Relaxed structures: PbTa2V2O11

In PbTa2V2O11, a fraction x of the Ta atoms was replaced by Nb. Every composition used one cell of 16 atoms with 2 of these sites, and the atoms and the lattice relaxed.

PbTa2V2O11 (R-3m), unstable to distortion according to a learned potential, relaxed in PBEsol (VASP):
{"group": "R-3m", "cell": {"a": 5.561, "c": 26.93}, "sites": [["O", "6c", 0, 0, 0.3318], ["O", "9d", 0, 0.5, 0.5], ["O", "18h", 0.0119, 0.506, 0.7454], ["Pb", "3a", 0, 0, 0], ["Ta", "6c", 0, 0, 0.1288], ["V", "6c", 0, 0, 0.3926]]}

PbTa2V2O11 (R-3m), unstable to distortion according to a learned potential, relaxed in r2SCAN (VASP):
{"group": "R-3m", "cell": {"a": 5.564, "c": 27.101}, "sites": [["O", "6c", 0, 0, 0.3327], ["O", "9d", 0, 0.5, 0.5], ["O", "18h", 0.0116, 0.5058, 0.7459], ["Pb", "3a", 0, 0, 0], ["Ta", "6c", 0, 0, 0.1291], ["V", "6c", 0, 0, 0.3932]]}

PbTa2V2O11 (R-3m), unstable to distortion according to a learned potential, relaxed in OFR2 (VASP):
{"group": "R-3m", "cell": {"a": 5.559, "c": 26.926}, "sites": [["O", "6c", 0, 0, 0.3316], ["O", "9d", 0, 0.5, 0.5], ["O", "18h", 0.0121, 0.5061, 0.7453], ["Pb", "3a", 0, 0, 0], ["Ta", "6c", 0, 0, 0.1288], ["V", "6c", 0, 0, 0.3925]]}

PbTaNbV2O11 (R3m), unstable to distortion according to a learned potential, relaxed in OFR2 (VASP):
{"group": "R3m", "cell": {"a": 5.559, "c": 27.0}, "sites": [["Nb", "3a", 0, 0, 0.8693], ["O", "3a", 0, 0, 0.3323], ["O", "3a", 0, 0, 0.6683], ["O", "9b", 0.0098, 0.5049, 0.7467], ["O", "9b", 0.1672, 0.3344, 0.8338], ["O", "9b", 0.1735, 0.3469, 0.5886], ["Pb", "3a", 0, 0, 0.9944], ["Ta", "3a", 0, 0, 0.1274], ["V", "3a", 0, 0, 0.3931], ["V", "3a", 0, 0, 0.6077]]}

PbNb2V2O11 (R-3m), unstable to distortion according to a learned potential, relaxed in PBEsol (VASP):
{"group": "R-3m", "cell": {"a": 5.555, "c": 26.856}, "sites": [["Nb", "6c", 0, 0, 0.1289], ["O", "6c", 0, 0, 0.3315], ["O", "9d", 0, 0.5, 0.5], ["O", "18h", 0.0119, 0.506, 0.7455], ["Pb", "3a", 0, 0, 0], ["V", "6c", 0, 0, 0.3925]]}

PbNb2V2O11 (R-3m), unstable to distortion according to a learned potential, relaxed in r2SCAN (VASP):
{"group": "R-3m", "cell": {"a": 5.563, "c": 27.041}, "sites": [["Nb", "6c", 0, 0, 0.1292], ["O", "6c", 0, 0, 0.3324], ["O", "9d", 0, 0.5, 0.5], ["O", "18h", 0.0114, 0.5057, 0.7459], ["Pb", "3a", 0, 0, 0], ["V", "6c", 0, 0, 0.393]]}
